Crystal record: Hf4GaPC2 (P-6m2)

Hf4GaPC2 was derived from Hf4InPN2 (P-6m2) by replacing N by C, then replacing In by Ga.

Method
r2SCAN: meta-GGA DFT (our DFT code), gave the structure
HSE06: hybrid DFT (our DFT code), relaxed for itself
PBEsol: plane-wave DFT (our DFT code), relaxed for itself

Computing times, on virtual CPUs of a shared AMD EPYC server
Method | k-points | One run
r2SCAN (our DFT code) | 14×14×3 | 79 s on 1 CPU
PBEsol (our DFT code) | 14×14×3 | 47 s on 1 CPU
r2SCAN+SOC (our DFT code) | 14×14×3 | 1.9 min on 2 CPUs
TM (VASP) | 14×14×3 | not given
HSE06 (our DFT code) | 11×11×3 | 52 s on 8 CPUs
One run is the wall time to compute the 8-atom cell from scratch, at fixed geometry with those k-points, plus any analysis of its bands, orbitals and charges, which differs between methods.

The formation energy's elemental references include diamond-cubic C and orthorhombic P. HSE06 tends to make a metal's bands too wide and its moments too large, so a GGA is often nearer to measurement. The density of states is a broadened average over interpolated bands, and can be 20% or more from the value at the Fermi level itself.

Properties
Formation energy (eV/atom): r2SCAN gives −1.056, HSE06 gives −1.033, PBEsol gives −0.984
Volume per atom (Å³): r2SCAN gives 15.70, HSE06 gives 15.74, PBEsol gives 15.37
Bulk modulus (GPa): HSE06 gives 166, PBEsol gives 165
Density of states at E_F (states/eV per atom): r2SCAN gives 0.32, HSE06 gives 0.27, PBEsol gives 0.38
Shear modulus (GPa): HSE06 gives 122, PBEsol gives 112

It has no band gap in r2SCAN, and the states at the Fermi level are mainly Hf d. It has none in HSE06 either.

Stability
At 0 K, r2SCAN finds no imaginary vibration at the zone centre.

Structure
The crystal is hexagonal (P-6m2). Its primitive cell in JSON:
{"lattice_angstrom": [[2.9045, 0.0, -1.6769], [-2.9045, 0.0, -1.6769], [0.0, 12.8974, 0.0]], "species": ["C", "C", "P", "Ga", "Hf", "Hf", "Hf", "Hf"], "fractional": [[0.6667, 0.3333, 0.2642], [0.6667, 0.3333, 0.7358], [0.3333, 0.6667, 0.5], [0.0, 0.0, 0.0], [0.0, 0.0, 0.3633], [0.0, 0.0, 0.6367], [0.3333, 0.6667, 0.1694], [0.3333, 0.6667, 0.8306]]}